Relaxed structures: ScAlGe

In ScAlGe, every Al atom was replaced by Si or Ga. Each began in the structure of ScAlGe, and the atoms and the lattice relaxed within its symmetry.

ScAlGe (Cmcm), relaxed in r2SCAN:
{"group": "Cmcm", "cell": {"a": 3.919, "b": 9.927, "c": 5.512}, "sites": [["Al", "4a", 0, 0, 0], ["Ge", "4c", 0, 0.3846, 0.25], ["Sc", "4c", 0, 0.3126, 0.75]]}

ScAlGe (Cmcm), relaxed in PBEsol:
{"group": "Cmcm", "cell": {"a": 3.92, "b": 9.795, "c": 5.488}, "sites": [["Al", "4a", 0, 0, 0], ["Ge", "4c", 0, 0.3841, 0.25], ["Sc", "4c", 0, 0.3123, 0.75]]}

ScAlGe (Cmcm), relaxed in r2SCAN+rVV10:
{"group": "Cmcm", "cell": {"a": 3.913, "b": 9.892, "c": 5.5}, "sites": [["Al", "4a", 0, 0, 0], ["Ge", "4c", 0, 0.3847, 0.25], ["Sc", "4c", 0, 0.3123, 0.75]]}

ScSiGe (Cmcm), relaxed in r2SCAN+rVV10:
{"group": "Cmcm", "cell": {"a": 3.712, "b": 10.217, "c": 5.515}, "sites": [["Ge", "4c", 0, 0.3656, 0.25], ["Sc", "4c", 0, 0.3471, 0.75], ["Si", "4a", 0, 0, 0]]}

ScGaGe (Cmcm), relaxed in r2SCAN+rVV10:
{"group": "Cmcm", "cell": {"a": 3.921, "b": 9.958, "c": 5.498}, "sites": [["Ga", "4a", 0, 0, 0], ["Ge", "4c", 0, 0.3732, 0.25], ["Sc", "4c", 0, 0.3271, 0.75]]}

ScSiGe (Cmcm), held on the lattice of ScAlGe, relaxed in r2SCAN:
{"group": "Cmcm", "cell": {"a": 3.919, "b": 9.927, "c": 5.512}, "sites": [["Ge", "4c", 0, 0.3647, 0.25], ["Sc", "4c", 0, 0.3462, 0.75], ["Si", "4a", 0, 0, 0]]}

ScSiGe (Cmcm), held on the lattice of ScAlGe, relaxed in PBEsol:
{"group": "Cmcm", "cell": {"a": 3.92, "b": 9.795, "c": 5.488}, "sites": [["Ge", "4c", 0, 0.3624, 0.25], ["Sc", "4c", 0, 0.346, 0.75], ["Si", "4a", 0, 0, 0]]}

ScSiGe (Cmcm), held on the lattice of ScAlGe, relaxed in r2SCAN+rVV10:
{"group": "Cmcm", "cell": {"a": 3.913, "b": 9.892, "c": 5.5}, "sites": [["Ge", "4c", 0, 0.3647, 0.25], ["Sc", "4c", 0, 0.3454, 0.75], ["Si", "4a", 0, 0, 0]]}
